Relaxed structures: Mg2Hg2ZnS5

In Mg2Hg2ZnS5, one S atom in 15 (next to 2 Hg, 1 Mg and 1 Zn) was replaced by As, Te or I. All runs used one cell of 30 atoms, in which the atoms and the lattice relaxed.

Mg2Hg2ZnS5 (Cm), relaxed in PBEsol (VASP):
{"group": "Cm", "cell": {"a": 13.264, "b": 4.015, "c": 9.849, "beta": 119.25}, "sites": [["Hg", "2a", 0.0076, 0, 0.0105], ["Hg", "2a", 0.3966, 0, 0.5888], ["Mg", "2a", 0.0945, 0.5, 0.3995], ["Mg", "2a", 0.2008, 0, 0.8054], ["S", "2a", 0.1079, 0.5, 0.6557], ["S", "2a", 0.2148, 0, 0.063], ["S", "2a", 0.2874, 0.5, 0.4241], ["S", "2a", 0.3978, 0, 0.8469], ["S", "2a", 0.4929, 0.5, 0.2589], ["Zn", "2a", 0.2999, 0.5, 0.1973]]}

As substituting for S (next to 2 Hg, 1 Mg and 1 Zn) in Mg2Hg2ZnS5 (Cm), 1 in 15, relaxed in r2SCAN (VASP):
30
Lattice="6.7156 -5.9945 0.0397 6.7156 5.9945 0.0397 -4.8326 0 8.6919" pbc="T T T"
S 7.364 3.996 1.344
S 7.331 -4.03 1.367
S 7.331 0.034 1.367
Mg 3.056 -1.998 1.702
Mg 3.027 1.995 1.737
Mg 9.743 0.003 1.777
S 3.561 -3.996 3.013
S 3.561 -0.001 3.013
S 3.669 3.996 2.982
Hg 6.075 -3.817 3.624
Hg 6.075 -0.179 3.624
Hg 6.194 3.996 3.598
S 0.072 0.028 5.005
S 6.787 1.97 5.045
Mg 2.53 -3.997 5.231
As 6.911 -1.998 5.194
Mg 2.53 0 5.231
Mg 2.776 3.996 5.24
S -3.435 0.033 6.436
S 3.176 -1.998 6.484
S 3.28 1.966 6.476
Zn -1.163 0.01 6.992
Zn 5.552 1.988 7.031
Zn 5.424 -1.998 7.094
S -0.705 -1.998 8.178
S -0.728 1.99 8.219
S 5.988 0.009 8.258
Hg 8.511 -0.015 8.615
Hg 1.796 2.014 8.576
Hg 1.817 -1.998 8.673

As substituting for S (next to 2 Hg, 1 Mg and 1 Zn) in Mg2Hg2ZnS5 (Cm), 1 in 15, relaxed in PBEsol (VASP):
30
Lattice="6.6716 -5.9709 0.0414 6.6716 5.9709 0.0414 -4.7985 0 8.6584" pbc="T T T"
S 7.307 3.981 1.348
S 7.264 -4.013 1.362
S 7.264 0.033 1.362
Mg 3.048 -1.99 1.689
Mg 3.008 1.987 1.722
Mg 9.68 0.003 1.764
S 3.547 -3.981 3.006
S 3.547 0.001 3.006
S 3.658 3.981 2.969
Hg 6.037 -3.81 3.607
Hg 6.037 -0.171 3.607
Hg 6.154 3.981 3.593
S 0.05 0.035 4.968
S 6.722 1.956 5.01
Mg 2.506 -3.983 5.217
As 6.865 -1.99 5.17
Mg 2.506 0.002 5.217
Mg 2.773 3.981 5.229
S -3.414 0.035 6.436
S 3.153 -1.99 6.478
S 3.257 1.955 6.477
Zn -1.149 0.011 6.964
Zn 5.523 1.979 7.005
Zn 5.39 -1.99 7.071
S -0.684 -1.99 8.128
S 5.964 0.007 8.214
S -0.708 1.984 8.173
Hg 1.814 -1.99 8.647
Hg 8.464 -0.021 8.602
Hg 1.793 2.011 8.56

Te substituting for S (next to 2 Hg, 1 Mg and 1 Zn) in Mg2Hg2ZnS5 (Cm), 1 in 15, relaxed in r2SCAN (VASP):
30
Lattice="6.7399 -6.0835 0.0008 6.7399 6.0835 0.0008 -4.9008 0 8.6963" pbc="T T T"
S 7.359 -4.095 1.28
S 7.359 0.039 1.28
S 7.4 4.056 1.288
Mg 3.067 -2.028 1.701
Mg 9.764 0.007 1.725
Mg 3.024 2.021 1.725
S 3.678 4.056 2.931
S 3.525 -4.062 2.997
S 3.525 0.007 2.997
Hg 6.049 -4.166 3.482
Hg 6.049 0.11 3.482
Hg 6.21 4.056 3.531
Te 6.849 -2.028 5.022
S 0.062 -0.029 5.03
S 6.802 2.057 5.031
Mg 2.516 -4.043 5.235
Mg 2.516 -0.013 5.235
Mg 2.856 4.056 5.209
S -3.477 0.033 6.43
S 3.263 1.995 6.43
S 3.141 -2.028 6.486
Zn -1.208 0.017 6.994
Zn 5.532 2.011 6.995
Zn 5.367 -2.028 7.159
S -0.785 -2.028 8.175
S 5.974 0.017 8.228
S -0.766 2.011 8.227
Hg 8.514 -0.032 8.536
Hg 1.774 2.06 8.536
Hg 1.718 -2.028 8.658

Te substituting for S (next to 2 Hg, 1 Mg and 1 Zn) in Mg2Hg2ZnS5 (Cm), 1 in 15, relaxed in PBEsol (VASP):
30
Lattice="6.6941 -6.0647 -0.0008 6.6941 6.0647 -0.0008 -4.8695 0 8.6568" pbc="T T T"
S 7.288 -4.081 1.271
S 7.288 0.038 1.271
S 7.34 4.043 1.285
Mg 3.058 -2.022 1.683
Mg 9.697 0.008 1.705
Mg 3.003 2.014 1.706
S 3.659 4.043 2.91
S 3.508 -4.05 2.983
S 3.508 0.007 2.983
Hg 6.009 -4.15 3.467
Hg 6.009 0.107 3.467
Hg 6.16 4.043 3.516
Te 6.802 -2.022 4.994
S 0.039 -0.027 4.989
S 6.733 2.048 4.988
Mg 2.491 -4.032 5.214
Mg 2.491 -0.011 5.214
Mg 2.851 4.043 5.192
S -3.46 0.035 6.423
S 3.234 1.986 6.423
S 3.116 -2.022 6.47
Zn -1.199 0.018 6.962
Zn 5.495 2.004 6.961
Zn 5.335 -2.022 7.124
S -0.768 -2.022 8.115
S 5.944 0.016 8.171
S -0.75 2.005 8.172
Hg 8.461 -0.036 8.512
Hg 1.767 2.058 8.513
Hg 1.714 -2.022 8.621

I substituting for S (next to 2 Hg, 1 Mg and 1 Zn) in Mg2Hg2ZnS5 (Cm), 1 in 15, relaxed in r2SCAN (VASP):
30
Lattice="6.7434 -6.0907 -0.0016 6.7434 6.0907 -0.0016 -4.9063 0 8.8067" pbc="T T T"
S 7.361 -4.062 1.275
S 7.361 0.001 1.275
S 7.395 4.06 1.339
Mg 3.069 -2.03 1.721
Mg 9.761 -0.007 1.749
Mg 3.017 2.037 1.751
S 3.524 -4.07 3.032
S 3.524 0.009 3.032
S 3.663 4.06 2.989
Hg 6.028 -4.541 3.361
Hg 6.028 0.481 3.361
Hg 6.247 4.06 3.621
I 6.798 -2.03 5.045
S 0.083 -0.017 5.189
S 6.826 2.047 5.188
Mg 2.546 -4.058 5.289
Mg 2.546 -0.003 5.289
Mg 2.856 4.06 5.265
S 3.184 -2.03 6.511
S -3.485 0.022 6.482
S 3.259 2.008 6.48
Zn -1.241 0.031 7.129
Zn 5.502 2 7.128
Zn 5.326 -2.03 7.384
S -0.822 -2.03 8.288
S 5.973 0.004 8.353
S -0.771 2.026 8.355
Hg 1.702 -2.03 8.68
Hg 8.576 -0.046 8.654
Hg 1.832 2.077 8.655

I substituting for S (next to 2 Hg, 1 Mg and 1 Zn) in Mg2Hg2ZnS5 (Cm), 1 in 15, relaxed in PBEsol (VASP):
30
Lattice="6.6937 -6.0764 -0.0049 6.6937 6.0764 -0.0049 -4.8745 0 8.7612" pbc="T T T"
S 7.295 -4.05 1.264
S 7.295 -0.001 1.264
S 7.327 4.051 1.329
Mg 3.053 -2.025 1.693
Mg 9.7 -0.004 1.726
Mg 3.006 2.029 1.731
S 3.508 -4.055 3.014
S 3.508 0.004 3.014
S 3.646 4.051 2.97
Hg 5.99 -4.478 3.358
Hg 5.99 0.427 3.358
Hg 6.189 4.051 3.594
I 6.737 -2.025 5.008
S 0.052 -0.021 5.132
S 6.746 2.046 5.127
Mg 2.851 4.051 5.25
Mg 2.513 -4.047 5.261
Mg 2.513 -0.004 5.261
S 3.149 -2.025 6.493
S -3.479 0.027 6.478
S 3.214 1.998 6.473
Zn -1.236 0.03 7.082
Zn 5.458 1.995 7.077
Zn 5.293 -2.025 7.335
S -0.804 -2.025 8.215
S 5.943 0.007 8.283
S -0.751 2.019 8.288
Hg 1.697 -2.025 8.645
Hg 8.51 -0.042 8.629
Hg 1.816 2.067 8.634
